Triclinic C6H17PN2O5 from first principles

This crystal was built from C6H17AsN2O5 (P-1) by replacing As by P.

Method
The geometry is from HSE06+D3 (VASP, 520 eV cutoff) under symmetry constraints. Values from r2SCAN+D3(BJ) (our DFT code) follow a separate relaxation.

Computing times, on virtual CPUs of a shared AMD EPYC server
Method | k-points | One run
HSE06+D3 (VASP) | 3×2×2 | not given
r2SCAN+D3(BJ) (our DFT code) | 4×3×3 | 1.9 min on 2 CPUs
r2SCAN (VASP) | 4×3×3 | not given
ωB97X (VASP) | 2×2×2 | not given
One run is the wall time to compute the 62-atom cell from scratch, at fixed geometry with those k-points, plus any analysis of its bands, orbitals and charges, which differs between methods. Semilocal runs correct the energies, forces and stresses of HSE06+D3 (VASP) for a coarse k-mesh, and a single run's time leaves them out.

The formation energy's elemental references include diamond-cubic C and orthorhombic P. HSE06+D3 (VASP): In tests on layered crystals, this functional mostly had a layer's own lattice within 1%, but put the layers 2 to 3% too far apart. The HSE06+D3 k-mesh is coarse, which can put its gap about 0.05 eV off.

Structure
The crystal is triclinic (P-1). Its primitive cell in POSCAR format:
C6H17PN2O5
1.0
6.7578 -0.002 -0.0406
-3.2439 8.2004 0.0145
-2.1759 -1.1487 8.7709
H C N O P
34 12 4 10 2
Direct
0.4186 0.2548 0.7673
0.5814 0.7452 0.2327
0.47 0.8967 0.5949
0.53 0.1033 0.4051
0.1097 0.2725 0.7411
0.8903 0.7275 0.2589
0.2025 0.324 0.5967
0.7975 0.676 0.4033
0.9514 0.2343 0.9876
0.0486 0.7657 0.0124
0.8833 0.0835 0.4008
0.1167 0.9165 0.5992
0.1362 0.0797 0.3837
0.8638 0.9203 0.6163
0.443 0.3365 0.3908
0.557 0.6635 0.6092
0.3828 0.5141 0.3636
0.6172 0.4859 0.6364
0.0512 0.5211 0.3812
0.9488 0.4789 0.6188
0.8256 0.3367 0.3781
0.1744 0.6633 0.6219
0.9778 0.0151 0.1227
0.0222 0.9849 0.8773
0.7413 0.0521 0.1361
0.2587 0.9479 0.8639
0.3053 0.4401 0.1016
0.6947 0.5599 0.8984
0.3088 0.2424 0.1287
0.6912 0.7576 0.8713
0.731 0.318 0.1086
0.269 0.682 0.8914
0.9791 0.4881 0.1195
0.0209 0.5119 0.8805
0.0154 0.1347 0.3459
0.9846 0.8653 0.6541
0.3171 0.3812 0.3351
0.6829 0.6188 0.6649
0.9709 0.3912 0.3367
0.0291 0.6088 0.6633
0.9212 0.1003 0.1715
0.0788 0.8997 0.8285
0.2489 0.3338 0.1613
0.7511 0.6662 0.8387
0.9087 0.3712 0.1614
0.0913 0.6288 0.8386
0.125 0.3119 0.3955
0.875 0.6881 0.6045
0.003 0.2586 0.1092
0.997 0.7414 0.8908
0.8908 0.1949 0.8117
0.1092 0.8051 0.1883
0.625 0.2019 0.5627
0.375 0.7981 0.4373
0.545 0.2202 0.8196
0.455 0.7798 0.1804
0.5325 0.9549 0.704
0.4675 0.0451 0.296
0.2464 0.323 0.709
0.7536 0.677 0.291
0.6535 0.1472 0.7182
0.3465 0.8528 0.2818

Stability
At 0 K, rVV10 in our DFT code finds no imaginary vibration at the zone centre.

Properties
Method | Band gap (eV) | Formation energy (eV/atom) | Volume per atom (Å³) | Harmonic-mean electron mass (m_e)
HSE06+D3 | 6.48 | n/a | 7.83 | 0.786
r2SCAN+D3(BJ) | 5.46 | −0.622 | 7.74 | 0.826

In HSE06+D3 the gap is nearly direct. ωB97X typically makes a semiconductor's gap 4.2 eV too wide. The hybrid ωB97X in the program VASP disagrees on the band gap, giving 11.17 eV. M11-L in the program VASP has no result, as it failed a test of convergence. The machine-learned potential MACE-MPA-0+D3(BJ) has no result, as it relaxes the crystal to another structure.